Relaxed structures: Mg6SiGe2

Films of Mg6SiGe2 with (001) faces were cut to different thicknesses. Each has the bulk's composition, and bare surfaces. Indices refer to the conventional cell of the ordered crystal (Immm). On the cubic axes of the simpler crystal in which Si and Ge aren't told apart, (001) is of the type {110}. The in-plane lattice was held at the bulk's, and all atoms relaxed.

The (001) surface of Mg6SiGe2 (Immm), 6.7 Å film, relaxed in PBEsol (VASP):
9
Lattice="4.4911 0 0 0 6.3448 0 0 0 17.4869" pbc="T T F"
Ge 0 0 6.357
Mg 2.246 1.466 6.575
Mg 2.246 4.879 6.575
Mg 0 1.508 8.743
Si 2.246 3.172 8.743
Mg 0 4.837 8.743
Mg 2.246 1.466 10.912
Mg 2.246 4.879 10.912
Ge 0 0 11.13

The (001) surface of Mg6SiGe2 (Immm), 13.5 Å film, relaxed in PBEsol (VASP):
18
Lattice="4.4911 0 0 0 6.3448 0 0 0 24.2186" pbc="T T F"
Ge 0 0 6.45
Mg 2.246 1.465 6.6
Mg 2.246 4.879 6.6
Mg 0 1.565 8.735
Si 2.246 3.172 8.691
Mg 0 4.78 8.735
Ge 0 0 11.026
Mg 2.246 1.582 10.967
Mg 2.246 4.763 10.967
Ge 2.246 3.172 13.192
Mg 0 1.59 13.252
Mg 0 4.754 13.252
Si 0 0 15.528
Mg 2.246 1.607 15.483
Mg 2.246 4.738 15.483
Mg 0 1.707 17.619
Mg 0 4.638 17.619
Ge 2.246 3.172 17.768

The (001) surface of Mg6SiGe2 (Immm), 20.2 Å film, relaxed in PBEsol (VASP):
27
Lattice="4.4911 0 0 0 6.3448 0 0 0 30.9504" pbc="T T F"
Ge 0 0 6.437
Mg 2.246 1.465 6.594
Mg 2.246 4.88 6.594
Mg 0 1.562 8.727
Si 2.246 3.172 8.693
Mg 0 4.783 8.727
Ge 0 0 11.008
Mg 2.246 1.577 10.968
Mg 2.246 4.767 10.968
Mg 0 1.577 13.24
Ge 2.246 3.172 13.219
Mg 0 4.768 13.24
Si 0 0 15.475
Mg 2.246 1.573 15.475
Mg 2.246 4.772 15.475
Mg 0 1.577 17.71
Ge 2.246 3.172 17.731
Mg 0 4.768 17.71
Ge 0 0 19.943
Mg 2.246 1.577 19.982
Mg 2.246 4.767 19.982
Mg 0 1.562 22.223
Mg 0 4.783 22.223
Si 2.246 3.172 22.257
Mg 2.246 1.465 24.356
Mg 2.246 4.88 24.356
Ge 0 0 24.513
